Relaxed structures: Hg5Se4Te

A uniaxial stress strained Hg5Se4Te along [0001]. Positive strain is tensile. The atoms and the rest of the lattice relaxed, so that the only stress is the imposed one.

Hg5Se4Te (P3m1), relaxed in BEEF-vdW (VASP):
{"group": "P3m1", "cell": {"a": 4.543, "c": 37.228}, "sites": [["Hg", "1a", 0, 0, 0.0005], ["Hg", "1a", 0, 0, 0.1957], ["Hg", "1a", 0, 0, 0.391], ["Hg", "1a", 0, 0, 0.5868], ["Hg", "1a", 0, 0, 0.7941], ["Hg", "1b", "1/3", "2/3", 0.0981], ["Hg", "1b", "1/3", "2/3", 0.2934], ["Hg", "1b", "1/3", "2/3", 0.4886], ["Hg", "1b", "1/3", "2/3", 0.6963], ["Hg", "1b", "1/3", "2/3", 0.9032], ["Se", "1a", 0, 0, 0.0742], ["Se", "1a", 0, 0, 0.2697], ["Se", "1a", 0, 0, 0.4653], ["Se", "1b", "1/3", "2/3", 0.172], ["Se", "1b", "1/3", "2/3", 0.3675], ["Se", "1b", "1/3", "2/3", 0.563], ["Se", "1b", "1/3", "2/3", 0.7697], ["Se", "1b", "1/3", "2/3", 0.9764], ["Te", "1a", 0, 0, 0.6654], ["Te", "1a", 0, 0, 0.8721]]}

Hg5Se4Te (P3m1), -0.5% uniaxial strain along [0001], relaxed in r2SCAN (VASP):
{"group": "P3m1", "cell": {"a": 4.441, "c": 36.103}, "sites": [["Hg", "1a", 0, 0, 0.0004], ["Hg", "1a", 0, 0, 0.1956], ["Hg", "1a", 0, 0, 0.3907], ["Hg", "1a", 0, 0, 0.5863], ["Hg", "1a", 0, 0, 0.7939], ["Hg", "1b", "1/3", "2/3", 0.098], ["Hg", "1b", "1/3", "2/3", 0.2932], ["Hg", "1b", "1/3", "2/3", 0.4882], ["Hg", "1b", "1/3", "2/3", 0.6961], ["Hg", "1b", "1/3", "2/3", 0.9032], ["Se", "1a", 0, 0, 0.0746], ["Se", "1a", 0, 0, 0.27], ["Se", "1a", 0, 0, 0.4654], ["Se", "1b", "1/3", "2/3", 0.1723], ["Se", "1b", "1/3", "2/3", 0.3677], ["Se", "1b", "1/3", "2/3", 0.563], ["Se", "1b", "1/3", "2/3", 0.7699], ["Se", "1b", "1/3", "2/3", 0.9768], ["Te", "1a", 0, 0, 0.6653], ["Te", "1a", 0, 0, 0.8723]]}

Hg5Se4Te (P3m1), -0.5% uniaxial strain along [0001], relaxed in PBEsol (VASP):
{"group": "P3m1", "cell": {"a": 4.407, "c": 35.792}, "sites": [["Hg", "1a", 0, 0, 0.0003], ["Hg", "1a", 0, 0, 0.1955], ["Hg", "1a", 0, 0, 0.3907], ["Hg", "1a", 0, 0, 0.5865], ["Hg", "1a", 0, 0, 0.7938], ["Hg", "1b", "1/3", "2/3", 0.0979], ["Hg", "1b", "1/3", "2/3", 0.2931], ["Hg", "1b", "1/3", "2/3", 0.4883], ["Hg", "1b", "1/3", "2/3", 0.6961], ["Hg", "1b", "1/3", "2/3", 0.9031], ["Se", "1a", 0, 0, 0.0745], ["Se", "1a", 0, 0, 0.2701], ["Se", "1a", 0, 0, 0.4655], ["Se", "1b", "1/3", "2/3", 0.1723], ["Se", "1b", "1/3", "2/3", 0.3678], ["Se", "1b", "1/3", "2/3", 0.5631], ["Se", "1b", "1/3", "2/3", 0.7699], ["Se", "1b", "1/3", "2/3", 0.9768], ["Te", "1a", 0, 0, 0.6654], ["Te", "1a", 0, 0, 0.8723]]}

Hg5Se4Te (P3m1), -0.5% uniaxial strain along [0001], relaxed in BEEF-vdW (VASP):
{"group": "P3m1", "cell": {"a": 4.55, "c": 37.043}, "sites": [["Hg", "1a", 0, 0, 0.0004], ["Hg", "1a", 0, 0, 0.1956], ["Hg", "1a", 0, 0, 0.3909], ["Hg", "1a", 0, 0, 0.5866], ["Hg", "1a", 0, 0, 0.7939], ["Hg", "1b", "1/3", "2/3", 0.098], ["Hg", "1b", "1/3", "2/3", 0.2933], ["Hg", "1b", "1/3", "2/3", 0.4885], ["Hg", "1b", "1/3", "2/3", 0.6961], ["Hg", "1b", "1/3", "2/3", 0.903], ["Se", "1a", 0, 0, 0.0743], ["Se", "1a", 0, 0, 0.2699], ["Se", "1a", 0, 0, 0.4654], ["Se", "1b", "1/3", "2/3", 0.1721], ["Se", "1b", "1/3", "2/3", 0.3676], ["Se", "1b", "1/3", "2/3", 0.5631], ["Se", "1b", "1/3", "2/3", 0.7698], ["Se", "1b", "1/3", "2/3", 0.9765], ["Te", "1a", 0, 0, 0.6655], ["Te", "1a", 0, 0, 0.8723]]}

Hg5Se4Te (P3m1), -1% uniaxial strain along [0001], relaxed in r2SCAN (VASP):
{"group": "P3m1", "cell": {"a": 4.448, "c": 35.922}, "sites": [["Hg", "1a", 0, 0, 0.0003], ["Hg", "1a", 0, 0, 0.1955], ["Hg", "1a", 0, 0, 0.3905], ["Hg", "1a", 0, 0, 0.5861], ["Hg", "1a", 0, 0, 0.7937], ["Hg", "1b", "1/3", "2/3", 0.0979], ["Hg", "1b", "1/3", "2/3", 0.293], ["Hg", "1b", "1/3", "2/3", 0.488], ["Hg", "1b", "1/3", "2/3", 0.6959], ["Hg", "1b", "1/3", "2/3", 0.9031], ["Se", "1a", 0, 0, 0.0748], ["Se", "1a", 0, 0, 0.2702], ["Se", "1a", 0, 0, 0.4655], ["Se", "1b", "1/3", "2/3", 0.1725], ["Se", "1b", "1/3", "2/3", 0.3679], ["Se", "1b", "1/3", "2/3", 0.5631], ["Se", "1b", "1/3", "2/3", 0.77], ["Se", "1b", "1/3", "2/3", 0.977], ["Te", "1a", 0, 0, 0.6654], ["Te", "1a", 0, 0, 0.8725]]}

Hg5Se4Te (P3m1), -1% uniaxial strain along [0001], relaxed in PBEsol (VASP):
{"group": "P3m1", "cell": {"a": 4.414, "c": 35.612}, "sites": [["Hg", "1a", 0, 0, 0.0001], ["Hg", "1a", 0, 0, 0.1954], ["Hg", "1a", 0, 0, 0.3906], ["Hg", "1a", 0, 0, 0.5862], ["Hg", "1a", 0, 0, 0.7936], ["Hg", "1b", "1/3", "2/3", 0.0978], ["Hg", "1b", "1/3", "2/3", 0.293], ["Hg", "1b", "1/3", "2/3", 0.4881], ["Hg", "1b", "1/3", "2/3", 0.6959], ["Hg", "1b", "1/3", "2/3", 0.903], ["Se", "1a", 0, 0, 0.0748], ["Se", "1a", 0, 0, 0.2702], ["Se", "1a", 0, 0, 0.4656], ["Se", "1b", "1/3", "2/3", 0.1725], ["Se", "1b", "1/3", "2/3", 0.3679], ["Se", "1b", "1/3", "2/3", 0.5632], ["Se", "1b", "1/3", "2/3", 0.7701], ["Se", "1b", "1/3", "2/3", 0.977], ["Te", "1a", 0, 0, 0.6655], ["Te", "1a", 0, 0, 0.8724]]}

Hg5Se4Te (P3m1), -1% uniaxial strain along [0001], relaxed in BEEF-vdW (VASP):
{"group": "P3m1", "cell": {"a": 4.556, "c": 36.857}, "sites": [["Hg", "1a", 0, 0, 0.0003], ["Hg", "1a", 0, 0, 0.1955], ["Hg", "1a", 0, 0, 0.3907], ["Hg", "1a", 0, 0, 0.5865], ["Hg", "1a", 0, 0, 0.7938], ["Hg", "1b", "1/3", "2/3", 0.0979], ["Hg", "1b", "1/3", "2/3", 0.2931], ["Hg", "1b", "1/3", "2/3", 0.4883], ["Hg", "1b", "1/3", "2/3", 0.696], ["Hg", "1b", "1/3", "2/3", 0.9029], ["Se", "1a", 0, 0, 0.0745], ["Se", "1a", 0, 0, 0.27], ["Se", "1a", 0, 0, 0.4655], ["Se", "1b", "1/3", "2/3", 0.1723], ["Se", "1b", "1/3", "2/3", 0.3678], ["Se", "1b", "1/3", "2/3", 0.5632], ["Se", "1b", "1/3", "2/3", 0.77], ["Se", "1b", "1/3", "2/3", 0.9767], ["Te", "1a", 0, 0, 0.6656], ["Te", "1a", 0, 0, 0.8724]]}

Hg5Se4Te (P3m1), -1.5% uniaxial strain along [0001], relaxed in r2SCAN (VASP):
{"group": "P3m1", "cell": {"a": 4.455, "c": 35.74}, "sites": [["Hg", "1a", 0, 0, 0.0002], ["Hg", "1a", 0, 0, 0.1953], ["Hg", "1a", 0, 0, 0.3903], ["Hg", "1a", 0, 0, 0.5859], ["Hg", "1a", 0, 0, 0.7936], ["Hg", "1b", "1/3", "2/3", 0.0978], ["Hg", "1b", "1/3", "2/3", 0.2928], ["Hg", "1b", "1/3", "2/3", 0.4878], ["Hg", "1b", "1/3", "2/3", 0.6957], ["Hg", "1b", "1/3", "2/3", 0.903], ["Se", "1a", 0, 0, 0.075], ["Se", "1a", 0, 0, 0.2704], ["Se", "1a", 0, 0, 0.4656], ["Se", "1b", "1/3", "2/3", 0.1727], ["Se", "1b", "1/3", "2/3", 0.368], ["Se", "1b", "1/3", "2/3", 0.5632], ["Se", "1b", "1/3", "2/3", 0.7702], ["Se", "1b", "1/3", "2/3", 0.9773], ["Te", "1a", 0, 0, 0.6655], ["Te", "1a", 0, 0, 0.8726]]}

Hg5Se4Te (P3m1), -1.5% uniaxial strain along [0001], relaxed in PBEsol (VASP):
{"group": "P3m1", "cell": {"a": 4.421, "c": 35.432}, "sites": [["Hg", "1a", 0, 0, 0], ["Hg", "1a", 0, 0, 0.1953], ["Hg", "1a", 0, 0, 0.3904], ["Hg", "1a", 0, 0, 0.586], ["Hg", "1a", 0, 0, 0.7935], ["Hg", "1b", "1/3", "2/3", 0.0977], ["Hg", "1b", "1/3", "2/3", 0.2928], ["Hg", "1b", "1/3", "2/3", 0.4879], ["Hg", "1b", "1/3", "2/3", 0.6957], ["Hg", "1b", "1/3", "2/3", 0.9029], ["Se", "1a", 0, 0, 0.075], ["Se", "1a", 0, 0, 0.2704], ["Se", "1a", 0, 0, 0.4657], ["Se", "1b", "1/3", "2/3", 0.1727], ["Se", "1b", "1/3", "2/3", 0.3681], ["Se", "1b", "1/3", "2/3", 0.5633], ["Se", "1b", "1/3", "2/3", 0.7702], ["Se", "1b", "1/3", "2/3", 0.9772], ["Te", "1a", 0, 0, 0.6656], ["Te", "1a", 0, 0, 0.8726]]}

Hg5Se4Te (P3m1), -1.5% uniaxial strain along [0001], relaxed in BEEF-vdW (VASP):
{"group": "P3m1", "cell": {"a": 4.563, "c": 36.67}, "sites": [["Hg", "1a", 0, 0, 0.0001], ["Hg", "1a", 0, 0, 0.1954], ["Hg", "1a", 0, 0, 0.3906], ["Hg", "1a", 0, 0, 0.5863], ["Hg", "1a", 0, 0, 0.7936], ["Hg", "1b", "1/3", "2/3", 0.0978], ["Hg", "1b", "1/3", "2/3", 0.293], ["Hg", "1b", "1/3", "2/3", 0.4882], ["Hg", "1b", "1/3", "2/3", 0.6958], ["Hg", "1b", "1/3", "2/3", 0.9028], ["Se", "1a", 0, 0, 0.0747], ["Se", "1a", 0, 0, 0.2702], ["Se", "1a", 0, 0, 0.4656], ["Se", "1b", "1/3", "2/3", 0.1725], ["Se", "1b", "1/3", "2/3", 0.3679], ["Se", "1b", "1/3", "2/3", 0.5633], ["Se", "1b", "1/3", "2/3", 0.7701], ["Se", "1b", "1/3", "2/3", 0.9769], ["Te", "1a", 0, 0, 0.6657], ["Te", "1a", 0, 0, 0.8725]]}

Hg5Se4Te (P3m1), -1.5% uniaxial strain along [0001], other dimensions held, relaxed in r2SCAN (VASP):
{"group": "P3m1", "cell": {"a": 4.435, "c": 35.74}, "sites": [["Hg", "1a", 0, 0, 0.0004], ["Hg", "1a", 0, 0, 0.1955], ["Hg", "1a", 0, 0, 0.3904], ["Hg", "1a", 0, 0, 0.5859], ["Hg", "1a", 0, 0, 0.7936], ["Hg", "1b", "1/3", "2/3", 0.098], ["Hg", "1b", "1/3", "2/3", 0.293], ["Hg", "1b", "1/3", "2/3", 0.4878], ["Hg", "1b", "1/3", "2/3", 0.6958], ["Hg", "1b", "1/3", "2/3", 0.9031], ["Se", "1a", 0, 0, 0.0749], ["Se", "1a", 0, 0, 0.2703], ["Se", "1a", 0, 0, 0.4655], ["Se", "1b", "1/3", "2/3", 0.1727], ["Se", "1b", "1/3", "2/3", 0.368], ["Se", "1b", "1/3", "2/3", 0.5631], ["Se", "1b", "1/3", "2/3", 0.77], ["Se", "1b", "1/3", "2/3", 0.9772], ["Te", "1a", 0, 0, 0.6653], ["Te", "1a", 0, 0, 0.8725]]}

Hg5Se4Te (P3m1), -1.5% uniaxial strain along [0001], other dimensions held, relaxed in PBEsol (VASP):
{"group": "P3m1", "cell": {"a": 4.401, "c": 35.432}, "sites": [["Hg", "1a", 0, 0, 0.0001], ["Hg", "1a", 0, 0, 0.1953], ["Hg", "1a", 0, 0, 0.3905], ["Hg", "1a", 0, 0, 0.5861], ["Hg", "1a", 0, 0, 0.7936], ["Hg", "1b", "1/3", "2/3", 0.0978], ["Hg", "1b", "1/3", "2/3", 0.2929], ["Hg", "1b", "1/3", "2/3", 0.488], ["Hg", "1b", "1/3", "2/3", 0.6959], ["Hg", "1b", "1/3", "2/3", 0.903], ["Se", "1a", 0, 0, 0.0749], ["Se", "1a", 0, 0, 0.2703], ["Se", "1a", 0, 0, 0.4656], ["Se", "1b", "1/3", "2/3", 0.1726], ["Se", "1b", "1/3", "2/3", 0.368], ["Se", "1b", "1/3", "2/3", 0.5632], ["Se", "1b", "1/3", "2/3", 0.7702], ["Se", "1b", "1/3", "2/3", 0.9772], ["Te", "1a", 0, 0, 0.6654], ["Te", "1a", 0, 0, 0.8725]]}

Hg5Se4Te (P3m1), -1.5% uniaxial strain along [0001], other dimensions held, relaxed in BEEF-vdW (VASP):
{"group": "P3m1", "cell": {"a": 4.543, "c": 36.67}, "sites": [["Hg", "1a", 0, 0, 0.0002], ["Hg", "1a", 0, 0, 0.1954], ["Hg", "1a", 0, 0, 0.3907], ["Hg", "1a", 0, 0, 0.5864], ["Hg", "1a", 0, 0, 0.7937], ["Hg", "1b", "1/3", "2/3", 0.0978], ["Hg", "1b", "1/3", "2/3", 0.2931], ["Hg", "1b", "1/3", "2/3", 0.4883], ["Hg", "1b", "1/3", "2/3", 0.696], ["Hg", "1b", "1/3", "2/3", 0.9029], ["Se", "1a", 0, 0, 0.0746], ["Se", "1a", 0, 0, 0.2701], ["Se", "1a", 0, 0, 0.4656], ["Se", "1b", "1/3", "2/3", 0.1723], ["Se", "1b", "1/3", "2/3", 0.3678], ["Se", "1b", "1/3", "2/3", 0.5633], ["Se", "1b", "1/3", "2/3", 0.7701], ["Se", "1b", "1/3", "2/3", 0.9768], ["Te", "1a", 0, 0, 0.6656], ["Te", "1a", 0, 0, 0.8724]]}
